Computed properties of Ta2Mo3 (P4/mmm)

The starting structure is a calculated one from the Alexandria database (agm005530535).

We optimised the atoms and lattice with plane-wave r2SCAN in our DFT code, keeping the symmetry. We then ran the hybrid HSE06 (our DFT code) on the result. For comparison we relaxed it with PBEsol (our DFT code) and the machine-learned potential MACE-MPA-0.

Computing times, on virtual CPUs of a shared AMD EPYC server
Method | k-points | One run
r2SCAN (our DFT code) | 10×10×2 | 66 s on 1 CPU
r2SCAN (VASP) | 10×10×2 | not given
PBEsol (our DFT code) | 10×10×2 | 42 s on 1 CPU
r2SCAN+SOC (our DFT code) | 10×10×2 | 81 s on 2 CPUs
HSE06 (our DFT code) | 10×10×2 | 48 s on 6 CPUs
HSE12s (our DFT code) | 10×10×2 | 52 s on 6 CPUs
MACE-MPA-0 | n/a | under 1 s on 1 CPU
One run is the wall time to compute the 10-atom cell from scratch, at fixed geometry with those k-points, plus any analysis of its bands, orbitals and charges, which differs between methods.

HSE06 tends to make a metal's bands too wide and its moments too large, so a GGA is often nearer to measurement. The density of states is a broadened average over interpolated bands, and can be 20% or more from the value at the Fermi level itself.

The crystal is tetragonal, P4/mmm (No. 123), with a = 3.201 Å, c = 16.046 Å. Its sites are Mo 1a (0, 0, 0), 1d (1/2, 1/2, 1/2), 2h (1/2, 1/2, 0.0962), 2h (1/2, 1/2, 0.2980); Ta 2g (0, 0, 0.1986), 2g (0, 0, 0.3993).

Property | Method and value
Formation energy (eV/atom) | r2SCAN gives −0.178, PBEsol gives −0.171, MACE-MPA-0 gives −0.167
Volume per atom (Å³) | r2SCAN gives 16.44, PBEsol gives 16.13, MACE-MPA-0 gives 16.62
Bulk modulus (GPa) | PBEsol gives 254, MACE-MPA-0 gives 285
Density of states at E_F (states/eV per atom) | r2SCAN gives 0.53, HSE06 gives 0.47, PBEsol gives 0.54
Shear modulus (GPa) | PBEsol gives 103, MACE-MPA-0 gives 90
Debye temperature from elasticity (K) | PBEsol gives 366, MACE-MPA-0 gives 346
Highest phonon at Γ (cm⁻¹) | PBEsol gives 260, MACE-MPA-0 gives 239

It has no band gap in r2SCAN, and the states at the Fermi level are mainly Mo d and Ta d. It has none in HSE06 or HSE12s either.

At 0 K, PBEsol finds no imaginary vibration at the zone centre.